Crystal record: TcMn2Ga2Al10 (Cm)

The starting structure is that of TcAl4 (Cm), with the Tc on one of its sites replaced by Mn, and the Al on one of its sites replaced by Ga.

VASP relaxed the atoms and the lattice in PBE, with PBE PAW potentials (Al, Mn_pv, Ga_d, Tc_pv), a 520 eV cutoff, Gaussian smearing of 0.1 eV and 6×6×5 k-points along the computed cell's own vectors. The spins are collinear and spin–orbit coupling is left out, so no moment has an orbital part. An atom's moment is the part within a sphere round it, so the atoms' moments needn't add up to the cell's. In a test, such moments on V to Ni lay typically 0.2 to 0.4 μB from measured ordered moments. In a test, a search of spin orders like the one below ended with antiparallel spins for three in four known antiferromagnets, and with parallel ones for seven in eight ferromagnets.

Computing times, on virtual CPUs of a shared server
Method | k-points | Work | Runs | Total CPU time
PBE (VASP) | 6×6×5 | 1 cell of 15 atoms, relaxed | 4 | 2.8 h
A total includes any relaxation, mostly from another method's geometry, and further runs for band edges, spin states, other properties or references, whose cells and meshes can differ.

The PBE formation energy is against the pure elements, each relaxed by the same method, and has no fitted corrections. In a test on known compounds, such values lay typically 0.05 eV per atom from measured enthalpies, and over 0.18 in one case of ten. It doesn't show whether the crystal is stable against other compounds.

The crystal is monoclinic (Cm). Its 15-atom cell in extended XYZ format, in Å:
15
Lattice="2.5856 -8.6622 -0.0039 2.5856 8.6622 -0.0039 -0.9432 0 5.0204" pbc="T T T"
Al 0.311 0 2.537
Al 2.418 0 0.752
Al 2.731 1.348 3.401
Al 2.731 -1.348 3.401
Al 4.082 2.093 1.146
Al 4.082 -2.093 1.146
Al 0.187 -2.147 4.089
Al 0.187 2.147 4.089
Al 2.894 4.086 2.89
Al 2.894 -4.086 2.89
Mn 1.415 -2.377 1.685
Mn 1.415 2.377 1.685
Ga 2.673 4.291 0.312
Ga 2.673 -4.291 0.312
Tc 4.151 0 4.977

Spin moments in μB, in the same order of atoms:
PBE: −0.01 −0.01 0.00 0.00 −0.01 −0.01 −0.01 −0.01 −0.01 −0.01 0.82 0.82 −0.01 −0.01 0.06

Net spin moment of the 15-atom cell: PBE gives 1.50 μB
Formation energy: PBE gives −0.217 eV/atom
Volume: PBE gives 14.99 Å³ per atom

In PBE the state given has parallel spins, and no gap or one of under 0.1 eV. Its spins started with sizes of 4 μB on Mn. The crystal was first relaxed from a start with parallel spins, and one other pattern of signs was then tried at that geometry. The first state is the one given. The other had antiparallel spins that cancel, and lay 4 meV per atom of Mn above it. So small a difference leaves the true order open. The relaxation kept the symmetry of the atoms and their starting spins. Any distortions of under 0.02 Å were then averaged out.